Crystal record: SrCaIr4In4 (Cmmm)

This crystal was modelled from SrIr2In2 (I4/mmm) by replacing 50% of the Sr by Ca in an ordered pattern.

How was it computed?
We optimised the atoms and lattice with plane-wave PBEsol in GPAW, keeping the symmetry. For comparison we relaxed it with the machine-learned potential PET-OMAD-S, r2SCAN (VASP) and rev-vdW-DF2 (VASP).

Computing times, on virtual CPUs of a shared Intel Xeon server
Method | k-points | One run
PBEsol (GPAW) | 5×5×5 | 1.7 min on 6 CPUs
rev-vdW-DF2 (VASP) | 5×5×5 | not given
r2SCAN (VASP) | 5×5×5 | not given
v2-sregTM (VASP) | 5×5×5 | not given
PET-OMAD-S | n/a | under 1 s on 1 CPU
One run is the wall time to compute the 10-atom cell from scratch, at fixed geometry with those k-points, plus any analysis of its bands, orbitals and charges, which differs between methods.

Optical values are for the mean permittivity over polarisations, from direct transitions, broadened by 0.1 eV or more, and lack excitons, local fields and phonons. They have a k-mesh of their own (8×8×8), which can leave them a few per cent off. Free electrons have Gaussian fillings of 0.2 eV here, and an assumed damping of 0.1 eV. In tests on known metals, the reflectance of orange or red light was typically 5 points off, but up to 30 in coloured ones such as copper and gold. In tests on known crystals, the index and extinction at 193 nm were typically 0.1 off, and at times 0.6.

Where are the atoms?
data_SrCaIr4In4
_symmetry_space_group_name_H-M 'Cmmm'
_symmetry_Int_Tables_number 65
_cell_length_a 6.259
_cell_length_b 11.011
_cell_length_c 6.271
_cell_angle_alpha 90
_cell_angle_beta 90
_cell_angle_gamma 90
loop_
_atom_site_label
_atom_site_fract_x
_atom_site_fract_y
_atom_site_fract_z
Ca1 0 0 0
Sr1 0 0.5 0.5
In1 0.25 0.25 0.2485
Ir1 0 0.3909 0
Ir2 0 0.1095 0.5

What does the calculation predict?
Property | Method and value
Formation energy (eV/atom) | PBEsol gives −0.265, PET-OMAD-S gives −0.248, r2SCAN gives −0.422, rev-vdW-DF2 gives −0.291
Volume per atom (Å³) | PBEsol gives 21.61, PET-OMAD-S gives 21.64, r2SCAN gives 22.15, rev-vdW-DF2 gives 22.16
Reflectance at 589 nm (%) | PBEsol gives 55.7, r2SCAN gives 56.8
Refractive index at 589 nm | PBEsol gives 2.63, r2SCAN gives 2.84
Extinction coefficient at 193 nm | PBEsol gives 1.72, r2SCAN gives 1.72
Bulk modulus (GPa) | PET-OMAD-S gives 107

It has no band gap in PBEsol, and the states at the Fermi level are mainly Ir d.

What is known of its stability?
At 0 K, PET-OMAD-S finds no imaginary vibration in a supercell of 80 atoms.